Relaxed structures: CoNi

Films of CoNi with (11-20) faces were cut to different thicknesses. Each has the bulk's composition, and bare surfaces. The in-plane lattice was held at the bulk's, and all atoms relaxed.

CoNi (P-6m2), spin-polarized, relaxed in BEEF-vdW (VASP):
{"group": "P-6m2", "cell": {"a": 2.498, "c": 4.075}, "sites": [["Co", "1b", 0, 0, 0.5], ["Ni", "1e", "2/3", "1/3", 0]]}

CoNi (P-6m2), spin-polarized, relaxed in LDA (SIESTA):
{"group": "P-6m2", "cell": {"a": 2.423, "c": 3.949}, "sites": [["Co", "1b", 0, 0, 0.5], ["Ni", "1e", "2/3", "1/3", 0]]}

The (11-20) surface of CoNi (P-6m2), 3.7 Å film, spin-polarized, relaxed in BEEF-vdW (VASP):
6
Lattice="4.0747 0 0 0 4.3274 0 0 0 15.4504" pbc="T T F"
Ni 0 2.13 6.537
Co 2.037 0.767 6.578
Co 2.037 2.918 7.725
Ni 0 4.27 7.725
Co 2.037 0.767 8.872
Ni 0 2.13 8.913

The (11-20) surface of CoNi (P-6m2), 3.7 Å film, spin-polarized, relaxed in LDA (SIESTA):
6
Lattice="3.9488 0 0 0 4.1963 0 0 0 15.4504" pbc="T T F"
Co 1.974 0.736 6.621
Ni 0 2.069 6.585
Co 1.974 2.834 7.725
Ni 0 4.145 7.725
Co 1.974 0.736 8.829
Ni 0 2.069 8.865

The (11-20) surface of CoNi (P-6m2), 4.9 Å film, spin-polarized, relaxed in BEEF-vdW (VASP):
8
Lattice="4.0747 0 0 0 4.3274 0 0 0 16.6756" pbc="T T F"
Ni 0 2.129 6.523
Co 2.037 0.771 6.585
Co 2.037 2.903 7.671
Ni 0 4.294 7.685
Co 2.037 0.739 9.005
Ni 0 2.131 8.991
Co 2.037 2.935 10.091
Ni 0 4.292 10.152

The (11-20) surface of CoNi (P-6m2), 4.9 Å film, spin-polarized, relaxed in LDA (SIESTA):
8
Lattice="3.9488 0 0 0 4.1963 0 0 0 16.6756" pbc="T T F"
Ni 0 2.066 6.601
Co 1.974 0.744 6.651
Co 1.974 2.821 7.697
Ni 0 4.161 7.706
Co 1.974 0.723 8.979
Ni 0 2.063 8.969
Co 1.974 2.842 10.024
Ni 0 4.164 10.075

The (11-20) surface of CoNi (P-6m2), 6.1 Å film, spin-polarized, relaxed in BEEF-vdW (VASP):
10
Lattice="4.0747 0 0 0 4.3274 0 0 0 17.9008" pbc="T T F"
Ni 0 2.148 6.528
Co 2.037 0.751 6.562
Co 2.037 2.9 7.681
Ni 0 4.303 7.673
Co 2.037 0.717 8.95
Ni 0 2.158 8.95
Co 2.037 2.9 10.22
Ni 0 4.303 10.228
Co 2.037 0.751 11.338
Ni 0 2.148 11.373

The (11-20) surface of CoNi (P-6m2), 6.1 Å film, spin-polarized, relaxed in LDA (SIESTA):
10
Lattice="3.9488 0 0 0 4.1963 0 0 0 17.9008" pbc="T T F"
Co 1.974 0.726 6.64
Ni 0 2.08 6.611
Co 1.974 2.819 7.721
Ni 0 4.171 7.716
Co 1.974 0.696 8.95
Ni 0 2.093 8.95
Co 1.974 2.819 10.179
Ni 0 4.171 10.185
Co 1.974 0.726 11.261
Ni 0 2.08 11.29

The (11-20) surface of CoNi (P-6m2), 7.4 Å film, spin-polarized, relaxed in PBEsol (Quantum ESPRESSO):
12
Lattice="3.991 0 0 0 4.2452 0 0 0 19.1261" pbc="T T F"
Co 1.995 0.74 6.615
Ni 0 2.104 6.569
Co 1.995 2.849 7.677
Ni 0 4.217 7.707
Ni 0 2.117 8.946
Co 1.995 0.709 8.97
Co 1.995 2.831 10.156
Ni 0 4.24 10.18
Co 1.995 0.727 11.449
Ni 0 2.094 11.42
Co 1.995 2.863 12.511
Ni 0 4.226 12.557

The (11-20) surface of CoNi (P-6m2), 7.4 Å film, spin-polarized, relaxed in BEEF-vdW (VASP):
12
Lattice="4.0747 0 0 0 4.3274 0 0 0 19.1261" pbc="T T F"
Ni 0 2.146 6.501
Co 2.037 0.757 6.556
Co 2.037 2.901 7.647
Ni 0 4.298 7.674
Ni 0 2.157 8.929
Co 2.037 0.722 8.96
Co 2.037 2.886 10.166
Ni 0 4.321 10.197
Co 2.037 0.737 11.479
Ni 0 2.135 11.452
Co 2.037 2.921 12.57
Ni 0 4.31 12.625

The (11-20) surface of CoNi (P-6m2), 7.4 Å film, spin-polarized, relaxed in LDA (SIESTA):
12
Lattice="3.9488 0 0 0 4.1963 0 0 0 19.1261" pbc="T T F"
Ni 0 2.08 6.611
Co 1.974 0.727 6.651
Co 1.974 2.817 7.708
Ni 0 4.169 7.733
Co 1.974 0.701 8.974
Ni 0 2.095 8.954
Co 1.974 2.799 10.152
Ni 0 4.193 10.172
Co 1.974 0.719 11.418
Ni 0 2.071 11.393
Co 1.974 2.825 12.475
Ni 0 4.178 12.515
